Rb2Cd8AsP5 (P2/m)

Rb2Cd8AsP5 was built from RbCd4As3 (R-3m) by replacing 83.3% of the As by P in an ordered pattern.

We optimised the atoms and lattice with plane-wave PBE in VASP, keeping the symmetry. For comparison we relaxed it with the machine-learned potential SevenNet-l3i5.

Computing times, on virtual CPUs of a shared server
Method | k-points | One run
PBE (VASP) | 7×4×3 | 2.2 min on 8 CPUs
SevenNet-l3i5 | n/a | under 1 s on 1 CPU
One run is the wall time to compute the 16-atom cell from scratch, at fixed geometry with those k-points, plus any analysis of its bands, orbitals and charges, which differs between methods.

The formation energy's elemental references include orthorhombic P.

The crystal is monoclinic (P2/m). Its primitive cell in POSCAR format:
Rb2Cd8AsP5
1.0
-2.2155 3.8374 0
6.6464 3.8373 -0.0007
-2.2144 -1.2785 -12.4192
P As Rb Cd
5 1 2 8
Direct
0 0.2322 0.696
0.5 0.732 0.6965
0 0.7678 0.304
0.5 0.268 0.3035
0 0 0
0.5 0.5 0
0.5 0 0.5
0 0.5 0.5
0 0.0892 0.2684
0.5 0.588 0.2631
0 0.9108 0.7316
0.5 0.412 0.7369
0 0.2941 0.906
0.5 0.8092 0.906
0 0.7059 0.094
0.5 0.1908 0.094

Property | Method and value
Formation energy (eV/atom) | PBE gives −0.209, SevenNet-l3i5 gives −0.213
Volume per atom (Å³) | PBE gives 26.40, SevenNet-l3i5 gives 26.64
Bulk modulus (GPa) | SevenNet-l3i5 gives 30

It has no band gap in PBE.

At 0 K, SevenNet-l3i5 finds no imaginary vibration in a supercell of 32 atoms. Its PBE energy of mixing from RbCd4As3 and RbCd4P3 in the R-3m structure is −3 meV/atom.